Relaxed structures: MgCO3

In MgCO3, one O atom in 18 was replaced by H or N. All runs used one cell of 30 atoms, in which the atoms and the lattice relaxed.

MgCO3 (started in R-3c), relaxed in SCAN (VASP):
{"group": "C2/c", "cell": {"a": 8.008, "b": 4.622, "c": 5.616, "beta": 118.38}, "sites": [["C", "4e", 0, 0.2504, 0.75], ["Mg", "4d", 0.25, 0.25, 0.5], ["O", "4e", 0, 0.4715, 0.25], ["O", "8f", 0.1391, 0.1113, 0.7501]]}

H substituting for O in MgCO3 (R-3c), 1 in 18, spin-polarized, relaxed in PBEsol (VASP):
30
Lattice="2.2692 1.3101 4.9825 -4.7317 -2.7318 5.1026 6.949 -3.952 -0.0601" pbc="T T T"
Mg -0.057 -0.066 0.142
C 4.613 -2.637 1.216
Mg 2.318 -1.387 2.535
O 5.604 -3.979 3.699
O 7.548 -2.856 3.715
O 5.199 -1.032 3.707
O 3.258 0.095 3.742
H 2.829 -5.012 3.767
O 0.937 -4.062 3.766
C 2.274 -4.05 3.767
O 2.953 -2.898 3.768
O -1.808 -2.83 3.792
O 0.597 -1.146 3.767
C -0.047 -0.03 3.767
Mg -0.054 -2.757 4.999
Mg 4.55 -2.667 4.974
O 6.242 -2.455 6.168
O 3.545 -1.382 6.248
O 1.178 -5.379 6.348
O -0.763 -4.253 6.318
O 3.908 -4.261 6.258
O -3.049 -2.543 6.344
O 1.597 -2.506 6.268
C -2.397 -1.423 6.318
O -1.101 -1.418 6.292
C 2.261 -1.407 6.258
O 1.611 -0.281 6.258
Mg -0.011 -0.04 7.392
Mg 2.207 -4.02 7.542
C -0.175 -2.651 8.809

N substituting for O in MgCO3 (R-3c), 1 in 18, spin-polarized, relaxed in PBEsol (VASP):
30
Lattice="2.3199 1.3394 4.9902 -4.646 -2.6824 4.9941 6.9832 -4.0517 -0.002" pbc="T T T"
Mg 0.015 -0.022 0.039
C 4.654 -2.7 1.247
Mg 2.332 -1.35 2.501
N 2.968 -5.145 3.744
O 1.012 -4.009 3.682
C 2.313 -4.009 3.744
O 5.684 -4.045 3.734
C 6.979 -4.048 3.742
O -1.668 -2.919 3.741
O 7.624 -2.925 3.749
O 0.642 -1.116 3.744
O 5.298 -1.137 3.742
O 3.359 -0.017 3.746
O 2.963 -2.882 3.805
Mg 0 -2.697 4.986
Mg 4.66 -2.699 5.002
O 1.3 -5.384 6.243
O -0.639 -4.262 6.241
O 4.02 -4.288 6.239
O 1.68 -2.477 6.237
O 6.33 -2.481 6.235
C -2.317 -1.356 6.241
O -1.025 -1.357 6.214
C 2.331 -1.362 6.239
O 3.622 -1.356 6.24
O 1.683 -0.24 6.239
O -2.962 -2.475 6.267
Mg 0.008 -0.025 7.448
Mg 2.324 -4.048 7.475
C 0.005 -2.699 8.736

N substituting for O in MgCO3 (R-3c), 1 in 18, spin-polarized, relaxed in SCAN (VASP):
30
Lattice="2.3068 1.3318 4.9695 -4.622 -2.6685 4.9747 6.9466 -4.0312 -0.0026" pbc="T T T"
Mg 0.013 -0.027 0.046
C 4.629 -2.685 1.241
Mg 2.32 -1.344 2.495
N 2.953 -5.119 3.728
O 1.005 -3.987 3.668
C 2.298 -3.985 3.728
O 5.654 -4.026 3.718
C 6.942 -4.028 3.726
O -1.66 -2.904 3.724
O 7.585 -2.912 3.734
O 0.638 -1.11 3.728
O 5.269 -1.131 3.726
O 3.34 -0.017 3.733
O 2.946 -2.866 3.789
Mg 0 -2.683 4.962
Mg 4.635 -2.684 4.979
O 1.292 -5.356 6.218
O 3.998 -4.266 6.213
O -0.637 -4.239 6.216
O -2.947 -2.463 6.243
O 1.671 -2.466 6.212
O 6.295 -2.468 6.208
O -1.02 -1.35 6.189
C 2.319 -1.357 6.213
O 3.603 -1.35 6.215
C -2.305 -1.349 6.216
O 1.674 -0.241 6.213
Mg 2.31 -4.026 7.447
Mg 0.013 -0.027 7.411
C 0.004 -2.685 8.7
